Relaxed structures: SrRhGa

Films of SrRhGa with (101) faces were cut to different thicknesses. Each has the bulk's composition, and bare surfaces. Indices refer to the conventional cell of the ordered crystal (P4/nmm). The in-plane lattice was held at the bulk's, and all atoms relaxed.

The (101) surface of SrRhGa (P4/nmm), 3.7 Å film, relaxed in r2SCAN:
6
Lattice="8.6229 0 0 0 4.3995 0 0 0 16.1222" pbc="T T F"
Ga 7.413 0 6.505
Sr 4.704 2.2 7.062
Rh 7.702 2.2 7.481
Rh 6.158 0 8.642
Sr 0.533 0 9.061
Ga 6.448 2.2 9.618

The (101) surface of SrRhGa (P4/nmm), 3.7 Å film, relaxed in PBEsol:
6
Lattice="8.521 0 0 0 4.3595 0 0 0 16.1222" pbc="T T F"
Ga 7.348 0 6.487
Sr 4.658 2.18 7.073
Rh 7.615 2.18 7.492
Rh 6.081 0 8.63
Sr 0.517 0 9.05
Ga 6.348 2.18 9.635

The (101) surface of SrRhGa (P4/nmm), 7.5 Å film, relaxed in r2SCAN:
12
Lattice="8.6229 0 0 0 4.3995 0 0 0 19.8679" pbc="T T F"
Ga 6.928 0 6.679
Rh 7.578 2.2 7.51
Sr 4.637 2.2 7.617
Sr 0.915 0 8.352
Rh 6.471 0 9.188
Ga 4.075 0 9.913
Ga 7.528 2.2 9.954
Rh 5.132 2.2 10.68
Sr 2.065 2.2 11.516
Sr 6.965 0 12.251
Rh 4.025 0 12.358
Ga 4.675 2.2 13.189

The (101) surface of SrRhGa (P4/nmm), 7.5 Å film, relaxed in PBEsol:
12
Lattice="8.521 0 0 0 4.3595 0 0 0 19.8679" pbc="T T F"
Ga 6.89 0 6.652
Rh 7.475 2.18 7.523
Sr 4.587 2.18 7.647
Sr 0.909 0 8.37
Rh 6.395 0 9.183
Ga 4.011 0 9.904
Ga 7.455 2.18 9.964
Rh 5.071 2.18 10.685
Sr 2.035 2.18 11.497
Sr 6.879 0 12.221
Rh 3.991 0 12.345
Ga 4.576 2.18 13.216

The (101) surface of SrRhGa (P4/nmm), 11.2 Å film, relaxed in r2SCAN:
18
Lattice="8.6229 0 0 0 4.3995 0 0 0 23.6137" pbc="T T F"
Ga 6.905 0 6.496
Rh 7.424 2.2 7.33
Sr 4.619 2.2 7.781
Sr 0.876 0 8.146
Rh 6.483 0 9.084
Ga 7.514 2.2 9.771
Ga 4.256 0 10.213
Rh 5.268 2.2 10.897
Sr 2.146 2.2 11.471
Sr 7.2 0 12.143
Rh 4.077 0 12.717
Ga 5.09 2.2 13.4
Ga 1.832 0 13.842
Rh 2.863 2.2 14.53
Sr 8.469 2.2 15.467
Sr 4.727 0 15.832
Rh 1.921 0 16.283
Ga 2.441 2.2 17.118

The (101) surface of SrRhGa (P4/nmm), 11.2 Å film, relaxed in PBEsol:
18
Lattice="8.521 0 0 0 4.3595 0 0 0 23.6137" pbc="T T F"
Ga 6.846 0 6.523
Rh 7.387 2.18 7.387
Sr 4.585 2.18 7.818
Sr 0.884 0 8.216
Rh 6.409 0 9.111
Ga 7.448 2.18 9.821
Ga 4.169 0 10.209
Rh 5.198 2.18 10.904
Sr 2.109 2.18 11.463
Sr 7.126 0 12.15
Rh 4.037 0 12.71
Ga 5.067 2.18 13.405
Ga 1.787 0 13.792
Rh 2.827 2.18 14.502
Sr 8.351 2.18 15.397
Sr 4.65 0 15.796
Rh 1.848 0 16.227
Ga 2.39 2.18 17.09

The (101) surface of SrRhGa (P4/nmm), 15.0 Å film, relaxed in r2SCAN:
24
Lattice="8.6229 0 0 0 4.3995 0 0 0 27.3594" pbc="T T F"
Ga 6.659 0 6.584
Rh 7.452 2.2 7.336
Sr 4.54 2.2 7.777
Sr 0.807 0 8.186
Rh 6.433 0 9.098
Ga 7.545 2.2 9.781
Ga 4.196 0 10.206
Rh 5.243 2.2 10.838
Sr 2.145 2.2 11.562
Sr 7.199 0 12.077
Rh 4.101 0 12.716
Ga 5.13 2.2 13.346
Ga 1.959 0 14.013
Rh 2.988 2.2 14.644
Sr 8.512 2.2 15.283
Sr 4.944 0 15.798
Rh 1.846 0 16.521
Ga 2.893 2.2 17.154
Ga 8.166 0 17.578
Rh 0.656 2.2 18.262
Sr 6.282 2.2 19.174
Sr 2.548 0 19.582
Rh 8.26 0 20.023
Ga 0.43 2.2 20.776

The (101) surface of SrRhGa (P4/nmm), 15.0 Å film, relaxed in PBEsol:
24
Lattice="8.521 0 0 0 4.3595 0 0 0 27.3594" pbc="T T F"
Ga 6.703 0 6.58
Rh 7.372 2.18 7.401
Sr 4.528 2.18 7.819
Sr 0.842 0 8.256
Rh 6.368 0 9.128
Ga 7.47 2.18 9.836
Ga 4.127 0 10.215
Rh 5.177 2.18 10.866
Sr 2.114 2.18 11.576
Sr 7.125 0 12.101
Rh 4.051 0 12.722
Ga 5.093 2.18 13.362
Ga 1.912 0 13.998
Rh 2.954 2.18 14.637
Sr 8.4 2.18 15.258
Sr 4.891 0 15.784
Rh 1.828 0 16.493
Ga 2.878 2.18 17.144
Ga 8.056 0 17.523
Rh 0.637 2.18 18.232
Sr 6.163 2.18 19.103
Sr 2.477 0 19.541
Rh 8.154 0 19.958
Ga 0.302 2.18 20.78
